Relaxed structures: VPd3

In VPd3, every Pd atom was replaced by Al, Ni, Ir or Pt. Each began in the structure of VPd3, and the atoms and the lattice relaxed within its symmetry.

VIr3 (I4/mmm), relaxed in PBEsol:
{"group": "I4/mmm", "cell": {"a": 3.802, "c": 7.574}, "sites": [["Ir", "2b", 0, 0, 0.5], ["Ir", "4d", 0, 0.5, 0.25], ["V", "2a", 0, 0, 0]]}

VNi3 (I4/mmm), held on the lattice of VPd3, spin-polarized, relaxed in PBEsol:
{"group": "I4/mmm", "cell": {"a": 3.815, "c": 7.705}, "sites": [["Ni", "2b", 0, 0, 0.5], ["Ni", "4d", 0, 0.5, 0.25], ["V", "2a", 0, 0, 0]]}

VNi3 (I4/mmm), held on the lattice of VPd3, spin-polarized, relaxed in r2SCAN (doubtful):
{"group": "I4/mmm", "cell": {"a": 3.855, "c": 7.785}, "sites": [["Ni", "2b", 0, 0, 0.5], ["Ni", "4d", 0, 0.5, 0.25], ["V", "2a", 0, 0, 0]]}
